Relaxed structures: ZrTe

The outermost plane of Te on both faces of a (110) film of ZrTe was replaced by S or Se. The film has 24 atoms in its cell. They relaxed, at the in-plane lattice that an earlier step gave it.

A (110) film of ZrTe, about 10 Å thick, relaxed in PBEsol:
24
Lattice="8.231 0 0 0 6.9352 0 0 0 22.6937" pbc="T T F"
Te 5.423 3.879 6.368
Zr 6.68 1.46 7.495
Zr 2.922 4.706 7.522
Te 4.074 0.512 7.73
Te 0.53 6.384 7.856
Zr 6.072 5.578 8.804
Zr 1.903 2.101 9.026
Te 7.482 3.031 9.597
Te 3.925 3.941 9.953
Zr 5.184 1.292 10.368
Zr 1.223 4.879 10.502
Te 2.545 0.477 11.3
Te 7.154 6.459 11.394
Zr 0.244 2.056 12.191
Zr 4.514 5.644 12.326
Te 5.773 2.994 12.74
Te 2.216 3.904 13.096
Zr 7.796 4.834 13.668
Zr 3.626 1.357 13.889
Te 0.937 0.551 14.838
Te 5.624 6.423 14.963
Zr 6.776 2.23 15.171
Zr 3.018 5.475 15.199
Te 4.275 3.056 16.326

A (110) film of ZrTe, about 10 Å thick, relaxed in r2SCAN:
24
Lattice="8.231 0 0 0 6.9352 0 0 0 22.6937" pbc="T T F"
Te 5.513 3.938 6.135
Zr 6.733 1.487 7.354
Zr 3.037 4.676 7.393
Te 4.129 0.53 7.577
Te 0.616 6.391 7.735
Zr 6.141 5.609 8.659
Zr 1.995 2.119 8.989
Te 7.551 3.022 9.509
Te 3.973 4.03 9.928
Zr 5.243 1.309 10.205
Zr 1.248 4.855 10.525
Te 2.59 0.507 11.325
Te 7.109 6.429 11.368
Zr 0.219 2.08 12.169
Zr 4.455 5.626 12.489
Te 5.725 2.905 12.766
Te 2.147 3.913 13.185
Zr 7.703 4.816 13.705
Zr 3.557 1.326 14.035
Te 0.851 0.544 14.959
Te 5.57 6.405 15.116
Zr 6.661 2.26 15.301
Zr 2.965 5.448 15.34
Te 4.185 2.997 16.558

A (110) film of ZrTe, about 10 Å thick, with S for the outermost Te, relaxed in PBEsol:
24
Lattice="8.231 0 0 0 6.9352 0 0 0 22.9592" pbc="T T F"
S 5.34 3.812 6.89
Zr 6.624 1.627 7.609
Zr 3.086 4.667 7.619
Te 4.086 0.509 7.816
Te 0.541 6.433 7.934
Zr 6.085 5.533 8.848
Zr 1.934 2.085 9.185
Te 7.534 3.03 9.765
Te 3.934 3.966 10.122
Zr 5.201 1.296 10.427
Zr 1.241 4.919 10.593
Te 2.576 0.488 11.481
Te 7.122 6.447 11.478
Zr 0.227 2.016 12.366
Zr 4.498 5.639 12.532
Te 5.764 2.969 12.838
Te 2.164 3.905 13.194
Zr 7.764 4.85 13.774
Zr 3.613 1.402 14.111
Te 0.927 0.502 15.026
Te 5.612 6.426 15.143
Zr 6.613 2.269 15.34
Zr 3.074 5.308 15.351
S 4.358 3.124 16.069

A (110) film of ZrTe, about 10 Å thick, with S for the outermost Te, relaxed in r2SCAN:
24
Lattice="8.231 0 0 0 6.9352 0 0 0 22.9592" pbc="T T F"
S 5.468 3.887 6.688
Zr 6.702 1.648 7.467
Zr 3.208 4.621 7.498
Te 4.158 0.525 7.634
Te 0.633 6.429 7.81
Zr 6.175 5.573 8.719
Zr 2.04 2.116 9.128
Te 7.608 3.017 9.68
Te 3.994 4.064 10.095
Zr 5.268 1.319 10.249
Zr 1.27 4.895 10.616
Te 2.625 0.521 11.49
Te 7.073 6.414 11.469
Zr 0.197 2.04 12.343
Zr 4.43 5.616 12.71
Te 5.705 2.872 12.864
Te 2.091 3.918 13.279
Zr 7.658 4.819 13.831
Zr 3.524 1.362 14.24
Te 0.834 0.506 15.149
Te 5.54 6.41 15.325
Zr 6.49 2.315 15.461
Zr 2.996 5.287 15.492
S 4.23 3.048 16.271

A (110) film of ZrTe, about 10 Å thick, with Se for the outermost Te, relaxed in PBEsol:
24
Lattice="8.231 0 0 0 6.9352 0 0 0 22.9592" pbc="T T F"
Se 5.366 3.833 6.746
Zr 6.65 1.548 7.624
Zr 3.003 4.677 7.636
Te 4.079 0.506 7.847
Te 0.532 6.404 7.955
Zr 6.079 5.553 8.896
Zr 1.914 2.092 9.17
Te 7.507 3.031 9.754
Te 3.927 3.948 10.104
Zr 5.192 1.29 10.47
Zr 1.233 4.9 10.609
Te 2.558 0.482 11.455
Te 7.141 6.453 11.504
Zr 0.235 2.035 12.35
Zr 4.506 5.645 12.489
Te 5.771 2.988 12.856
Te 2.192 3.904 13.205
Zr 7.785 4.843 13.789
Zr 3.62 1.382 14.064
Te 0.935 0.532 15.004
Te 5.619 6.429 15.113
Zr 6.696 2.258 15.323
Zr 3.049 5.387 15.335
Se 4.332 3.102 16.213

A (110) film of ZrTe, about 10 Å thick, with Se for the outermost Te, relaxed in r2SCAN:
24
Lattice="8.231 0 0 0 6.9352 0 0 0 22.9592" pbc="T T F"
Se 5.473 3.904 6.526
Zr 6.718 1.583 7.474
Zr 3.13 4.644 7.511
Te 4.147 0.526 7.662
Te 0.626 6.411 7.828
Zr 6.164 5.589 8.746
Zr 2.023 2.118 9.127
Te 7.587 3.022 9.664
Te 3.986 4.055 10.082
Zr 5.266 1.318 10.273
Zr 1.263 4.882 10.632
Te 2.616 0.517 11.477
Te 7.082 6.418 11.482
Zr 0.204 2.053 12.327
Zr 4.433 5.618 12.686
Te 5.712 2.88 12.877
Te 2.111 3.913 13.295
Zr 7.675 4.817 13.832
Zr 3.534 1.346 14.213
Te 0.841 0.524 15.131
Te 5.551 6.409 15.297
Zr 6.568 2.291 15.448
Zr 2.98 5.352 15.485
Se 4.225 3.031 16.433
